Relaxed structures: W3MoS2Se6

In W3MoS2Se6, one W atom in 6 (next to 6 Se) was replaced by Nb or Ta. All runs used one cell of 24 atoms, in which the atoms and the lattice relaxed.

W3MoS2Se6 (Cm), relaxed in r2SCAN+D3(BJ):
{"group": "Cm", "cell": {"a": 6.523, "b": 25.909, "c": 3.264, "beta": 120.01}, "sites": [["Mo", "2a", 0.3333, 0.5, 0.3333], ["S", "4b", 0.3331, 0.1919, 0.333], ["Se", "4b", 0.1668, 0.4355, 0.6669], ["Se", "4b", 0.1677, 0.0646, 0.6678], ["Se", "4b", 0.3323, 0.3155, 0.3322], ["W", "2a", 0.3346, 0, 0.3346], ["W", "4b", 0.1661, 0.25, 0.666]]}

W3MoS2Se6 (Cm), relaxed in rVV10:
{"group": "Cm", "cell": {"a": 6.627, "b": 26.111, "c": 3.317, "beta": 120.01}, "sites": [["Mo", "2a", 0.1667, 0, 0.6667], ["S", "4b", 0.1667, 0.3085, 0.6668], ["Se", "4b", 0.1677, 0.1837, 0.6678], ["Se", "4b", 0.3323, 0.4346, 0.3323], ["Se", "4b", 0.3332, 0.0652, 0.3332], ["W", "2a", 0.1656, 0.5, 0.6656], ["W", "4b", 0.3339, 0.25, 0.3338]]}

W3MoS2Se6 (Cm), relaxed in r2SCAN+rVV10:
{"group": "Cm", "cell": {"a": 6.529, "b": 26.066, "c": 3.267, "beta": 120.01}, "sites": [["Mo", "2a", 0.3332, 0.5, 0.3333], ["S", "4b", 0.3332, 0.1922, 0.333], ["Se", "4b", 0.1668, 0.4358, 0.6669], ["Se", "4b", 0.1677, 0.0643, 0.6678], ["Se", "4b", 0.3323, 0.3152, 0.3322], ["W", "2a", 0.3346, 0, 0.3346], ["W", "4b", 0.1661, 0.25, 0.6661]]}

Nb substituting for W (next to 6 Se) in W3MoS2Se6 (Cm), 1 in 6, spin-polarized, relaxed in r2SCAN+D3(BJ):
24
Lattice="3.2826 0 -5.6851 3.2886 0 5.6886 1.6443 -12.8426 2.8443" pbc="T T T"
W 3.284 0 -3.798
W 3.282 -6.421 -1.897
Se 3.289 -1.647 -1.895
Se 4.924 -4.732 -0.95
S 4.924 -7.917 -0.945
Mo 1.631 0 -0.941
Mo 4.941 0 -0.935
Se 4.934 -11.196 0.95
W 1.641 -6.422 0.946
W 4.926 -6.421 0.947
Se 1.627 -1.683 0.943
Se 4.954 -1.687 0.945
Se 3.283 -8.11 1.893
Se 6.568 -8.111 1.894
S 3.283 -4.925 1.897
S 6.568 -4.926 1.899
Nb 3.293 0 1.904
Se 3.271 -11.16 3.787
Se 6.598 -11.156 3.789
W 3.285 -6.421 3.79
Se 3.291 -1.684 3.815
S 4.927 -7.918 4.741
Se 4.927 -4.732 4.737
Se 4.935 -11.158 6.659

Nb substituting for W (next to 6 Se) in W3MoS2Se6 (Cm), 1 in 6, spin-polarized, relaxed in rVV10:
24
Lattice="3.3358 0 -5.7727 3.3395 0 5.7749 1.6697 -12.9679 2.8874" pbc="T T T"
W 3.337 0 -3.858
W 3.334 -6.485 -1.926
Se 3.341 -1.68 -1.924
S 5.003 -8 -0.96
Se 5.002 -4.759 -0.966
Mo 1.657 0 -0.955
Mo 5.021 0 -0.95
Se 5.011 -11.288 0.963
W 1.666 -6.484 0.96
W 5.004 -6.483 0.961
Se 1.653 -1.717 0.958
Se 5.03 -1.721 0.959
Se 3.335 -8.208 1.92
Se 6.672 -8.209 1.921
S 3.335 -4.967 1.926
S 6.673 -4.968 1.927
Nb 3.345 0 1.931
Se 3.323 -11.25 3.846
Se 6.7 -11.247 3.847
W 3.336 -6.484 3.848
Se 3.342 -1.716 3.87
S 5.004 -8.001 4.813
Se 5.005 -4.76 4.808
Se 5.012 -11.252 6.758

Nb substituting for W (next to 6 Se) in W3MoS2Se6 (Cm), 1 in 6, spin-polarized, relaxed in r2SCAN+rVV10:
24
Lattice="3.286 0 -5.6903 3.2916 0 5.6935 1.6458 -12.9235 2.8468" pbc="T T T"
W 3.288 0 -3.802
W 3.285 -6.462 -1.898
Se 3.293 -1.649 -1.897
Se 4.928 -4.77 -0.95
S 4.928 -7.959 -0.946
Mo 1.633 0 -0.944
Mo 4.947 0 -0.938
Se 4.939 -11.274 0.949
W 1.642 -6.463 0.948
W 4.93 -6.462 0.949
Se 1.628 -1.684 0.943
Se 4.96 -1.688 0.944
Se 3.286 -8.153 1.895
Se 6.574 -8.153 1.897
S 3.285 -4.964 1.9
S 6.574 -4.964 1.901
Nb 3.297 0 1.905
Se 3.274 -11.239 3.789
Se 6.605 -11.235 3.791
W 3.287 -6.461 3.794
Se 3.295 -1.687 3.817
S 4.931 -7.96 4.746
Se 4.931 -4.771 4.742
Se 4.94 -11.236 6.664

Ta substituting for W (next to 6 Se) in W3MoS2Se6 (Cm), 1 in 6, relaxed in r2SCAN+D3(BJ):
24
Lattice="3.282 0 -5.6842 3.2877 0 5.6875 1.6439 -12.8554 2.8438" pbc="T T T"
W 3.282 0 -3.787
W 3.281 -6.427 -1.896
Se 3.29 -1.656 -1.895
S 4.922 -7.924 -0.945
Se 4.923 -4.738 -0.949
Mo 1.639 0 -0.948
Mo 4.932 0 -0.941
Se 4.933 -11.2 0.949
W 1.64 -6.428 0.947
W 4.925 -6.428 0.948
Se 1.629 -1.678 0.944
Se 4.95 -1.684 0.945
Se 3.281 -8.117 1.893
Se 6.566 -8.118 1.895
S 3.281 -4.931 1.897
S 6.566 -4.932 1.899
Ta 3.296 0 1.901
Se 3.273 -11.177 3.788
Se 6.594 -11.171 3.789
W 3.283 -6.427 3.79
Se 3.29 -1.68 3.809
S 4.925 -7.924 4.741
Se 4.925 -4.738 4.737
Se 4.934 -11.175 6.653

Ta substituting for W (next to 6 Se) in W3MoS2Se6 (Cm), 1 in 6, relaxed in rVV10:
24
Lattice="3.3342 0 -5.773 3.3394 0 5.776 1.6697 -12.975 2.888" pbc="T T T"
W 3.335 0 -3.849
W 3.333 -6.488 -1.925
Se 3.341 -1.688 -1.925
S 5.001 -8.004 -0.959
Se 5.001 -4.763 -0.964
Mo 1.664 0 -0.961
Mo 5.01 0 -0.955
Se 5.011 -11.287 0.963
W 1.666 -6.488 0.962
W 5.003 -6.487 0.963
Se 1.656 -1.713 0.959
Se 5.027 -1.718 0.96
Se 3.334 -8.212 1.923
Se 6.671 -8.212 1.924
S 3.334 -4.97 1.928
S 6.671 -4.97 1.929
Ta 3.347 0 1.929
Se 3.325 -11.262 3.847
Se 6.696 -11.257 3.848
W 3.336 -6.487 3.85
Se 3.342 -1.712 3.867
S 5.003 -8.005 4.816
Se 5.003 -4.763 4.811
Se 5.011 -11.263 6.755

Ta substituting for W (next to 6 Se) in W3MoS2Se6 (Cm), 1 in 6, relaxed in r2SCAN+rVV10:
24
Lattice="3.2852 0 -5.6893 3.2907 0 5.6925 1.6453 -12.9283 2.8463" pbc="T T T"
W 3.286 0 -3.791
W 3.284 -6.464 -1.897
Se 3.293 -1.658 -1.898
S 4.927 -7.962 -0.945
Se 4.927 -4.772 -0.949
Mo 1.641 0 -0.95
Mo 4.937 0 -0.943
Se 4.938 -11.27 0.949
W 1.641 -6.465 0.948
W 4.929 -6.465 0.949
Se 1.631 -1.679 0.944
Se 4.955 -1.685 0.945
Se 3.284 -8.156 1.896
Se 6.572 -8.156 1.897
S 3.284 -4.966 1.9
S 6.572 -4.966 1.901
Ta 3.299 0 1.903
Se 3.276 -11.249 3.79
Se 6.6 -11.243 3.791
W 3.286 -6.463 3.794
Se 3.293 -1.683 3.812
S 4.93 -7.962 4.746
Se 4.93 -4.773 4.742
Se 4.939 -11.246 6.658
